Crystal record: Ga5AlNAs5 (Pm)

Ga5AlNAs5 was derived from Ga5AlPAs5 (Pm; itself made from GaAs by substitution) by replacing P by N.

VASP relaxed the cell in PBE, with PBE PAW potentials (N, Al, Ga_d, As), a 520 eV cutoff, Gaussian smearing of 0.02 eV. A copy was also relaxed with the machine-learned potential PET-OMat-S.

Computing times, on virtual CPUs of a shared server
Method | k-points | One run
PBE (VASP) | 4×6×3 | 5.9 min on 1 CPU
HSEsol (VASP) | 2×3×2 | 5.6 min on 4 CPUs
PET-OMat-S | n/a | under 1 s on 1 CPU
One run is the wall time to compute the 12-atom cell from scratch, at fixed geometry with those k-points, plus any analysis of its bands, orbitals and charges, which differs between methods.

A review of the runs doubts the band gap from HSEsol (VASP), as the step to a band edge, which was taken from another method's bands, may not hold here.

Formation energy (eV/atom): PBE gives −0.285, PET-OMat-S gives −0.290
Volume per atom (Å³): PBE gives 21.18, PET-OMat-S gives 21.14
Bulk modulus (GPa): PET-OMat-S gives 69

It has no band gap in PBE.

At 0 K, PET-OMat-S finds no imaginary vibration in a supercell of 48 atoms.

The crystal is monoclinic, Pm (No. 6), with a = 6.795 Å, b = 3.904 Å, c = 9.580 Å, β = 90.5°. Its sites are Al 1a (0.286, 0, 0.641); N 1b (0.170, 1/2, 0.586); Ga 1a (0.007, 0, 0.013), 1b (0.170, 1/2, 0.373), 1b (0.495, 1/2, 0.986), 1a (0.668, 0, 0.332), 1b (0.876, 1/2, 0.654); As 1b (0.491, 1/2, 0.247), 1a (0.663, 0, 0.586), 1b (0.842, 1/2, 0.916), 1a (0.011, 0, 0.270), 1a (0.322, 0, 0.897). Al has 2 As at 2.46 to 2.62 and 2 N at 2.17 Å.